Computed properties of Au3Fe (C2/m)

Au3Fe was built from Ni3Fe (C2/m; itself made from Ni by substitution) by replacing Ni by Au.

How was it computed?
VASP relaxed the cell in PBE, with PBE PAW potentials (Fe, Au), a 450 eV cutoff, Gaussian smearing of 0.1 eV. That geometry also served for LDA (GPAW). A copy was also relaxed with the machine-learned potential MACE-MPA-0.

Computing times, on virtual CPUs of a shared server
Method | k-points | One run
PBE (VASP) | 15×15×8 | 2.5 min on 12 CPUs
MACE-MPA-0 | n/a | under 1 s on 1 CPU
One run is the wall time to compute the 4-atom cell from scratch, at fixed geometry with those k-points, plus any analysis of its bands, orbitals and charges, which differs between methods.

Bulk Au3Fe was computed with parallel spins. At its relaxed geometry under PBE, one antiparallel start ends about 210 meV per magnetic atom higher, and no other order was tried.

Where are the atoms?
data_Au3Fe
_symmetry_space_group_name_H-M 'C2/m'
_symmetry_Int_Tables_number 12
_cell_length_a 9.533
_cell_length_b 2.863
_cell_length_c 4.993
_cell_angle_alpha 90
_cell_angle_beta 101.32
_cell_angle_gamma 90
loop_
_atom_site_label
_atom_site_fract_x
_atom_site_fract_y
_atom_site_fract_z
Fe1 0 0 0
Au1 0 0.5 0.5
Au2 0.7396 0 0.2392

What is known of its stability?
At 0 K, MACE-MPA-0 finds it unstable, with imaginary vibration in a supercell of 32 atoms (down to 26i cm⁻¹). In PBE it is unstable against its elements.

What does the calculation predict?
Formation energy (eV/atom): PBE gives 0.116, MACE-MPA-0 gives 0.136
Spin moment per atom (μB): PBE gives 0.77, LDA gives 0.77
Volume per atom (Å³): PBE gives 16.70, MACE-MPA-0 gives 16.76
Bulk modulus (GPa): MACE-MPA-0 gives 131

It has no band gap in PBE, and the states at the Fermi level are mainly Fe d and Au d. The force field EAM disagrees on the bulk modulus, giving 176 GPa.

What has been measured?
The measured saturation moment per atom is 0.725 μB (quoted by Muñoz et al., 2013; on samples of about this composition whose sites are disordered; it includes the orbital moment), while PBE gives 0.77 μB.